Relaxed structures: Bi3Se4

In Bi3Se4, one Bi atom in 12 (site 1 of 2) was replaced by Mg or Ti. All runs used one cell of 28 atoms, in which the atoms and the lattice relaxed.

Bi3Se4 (R-3m), relaxed in r2SCAN+D3(BJ)-ATM:
{"group": "R-3m", "cell": {"a": 4.324, "c": 38.004}, "sites": [["Bi", "3a", 0, 0, 0], ["Bi", "6c", 0, 0, 0.4276], ["Se", "6c", 0, 0, 0.1305], ["Se", "6c", 0, 0, 0.2907]]}

Mg substituting for Bi (site 1 of 2) in Bi3Se4 (R-3m), 1 in 12, relaxed in r2SCAN+D3(BJ):
{"group": "R-3m", "cell": {"a": 8.516, "c": 38.098}, "sites": [["Bi", "6c", 0, 0, 0.426], ["Bi", "9e", 0, 0.5, 0], ["Bi", "18h", 0.0039, 0.5019, 0.5731], ["Mg", "3a", 0, 0, 0], ["Se", "6c", 0, 0, 0.1318], ["Se", "6c", 0, 0, 0.2905], ["Se", "18h", 0.007, 0.5035, 0.1304], ["Se", "18h", 0.0193, 0.5096, 0.7078]]}

Mg substituting for Bi (site 1 of 2) in Bi3Se4 (R-3m), 1 in 12, relaxed in rVV10:
{"group": "R-3m", "cell": {"a": 8.668, "c": 38.242}, "sites": [["Bi", "6c", 0, 0, 0.4275], ["Bi", "9e", 0, 0.5, 0], ["Bi", "18h", 0.0033, 0.5017, 0.5711], ["Mg", "3a", 0, 0, 0], ["Se", "6c", 0, 0, 0.1347], ["Se", "6c", 0, 0, 0.2895], ["Se", "18h", 0.0065, 0.5032, 0.1332], ["Se", "18h", 0.0189, 0.5095, 0.7085]]}

Mg substituting for Bi (site 1 of 2) in Bi3Se4 (R-3m), 1 in 12, relaxed in r2SCAN+D3(BJ)-ATM:
{"group": "R-3m", "cell": {"a": 8.523, "c": 38.304}, "sites": [["Bi", "6c", 0, 0, 0.4258], ["Bi", "9e", 0, 0.5, 0], ["Bi", "18h", 0.0039, 0.502, 0.5734], ["Mg", "3a", 0, 0, 0], ["Se", "6c", 0, 0, 0.1313], ["Se", "6c", 0, 0, 0.2907], ["Se", "18h", 0.007, 0.5035, 0.13], ["Se", "18h", 0.0192, 0.5096, 0.7076]]}

Ti substituting for Bi (site 1 of 2) in Bi3Se4 (R-3m), 1 in 12, spin-polarized, relaxed in r2SCAN+D3(BJ):
{"group": "R-3m", "cell": {"a": 8.561, "c": 37.566}, "sites": [["Bi", "6c", 0, 0, 0.4259], ["Bi", "9e", 0, 0.5, 0], ["Bi", "18h", 0.005, 0.5025, 0.5731], ["Se", "6c", 0, 0, 0.1323], ["Se", "6c", 0, 0, 0.2906], ["Se", "18h", 0.0097, 0.5048, 0.1302], ["Se", "18h", 0.0292, 0.5146, 0.7066], ["Ti", "3a", 0, 0, 0]]}

Ti substituting for Bi (site 1 of 2) in Bi3Se4 (R-3m), 1 in 12, spin-polarized, relaxed in rVV10:
{"group": "R-3m", "cell": {"a": 8.725, "c": 37.633}, "sites": [["Bi", "6c", 0, 0, 0.4275], ["Bi", "9e", 0, 0.5, 0], ["Bi", "18h", 0.0044, 0.5022, 0.5711], ["Se", "6c", 0, 0, 0.1354], ["Se", "6c", 0, 0, 0.2895], ["Se", "18h", 0.0092, 0.5046, 0.1328], ["Se", "18h", 0.0332, 0.5166, 0.7069], ["Ti", "3a", 0, 0, 0]]}

Ti substituting for Bi (site 1 of 2) in Bi3Se4 (R-3m), 1 in 12, spin-polarized, relaxed in r2SCAN+D3(BJ)-ATM:
{"group": "R-3m", "cell": {"a": 8.567, "c": 37.789}, "sites": [["Bi", "6c", 0, 0, 0.4257], ["Bi", "9e", 0, 0.5, 0], ["Bi", "18h", 0.005, 0.5025, 0.5734], ["Se", "6c", 0, 0, 0.1317], ["Se", "6c", 0, 0, 0.2908], ["Se", "18h", 0.0096, 0.5048, 0.1297], ["Se", "18h", 0.0291, 0.5146, 0.7064], ["Ti", "3a", 0, 0, 0]]}
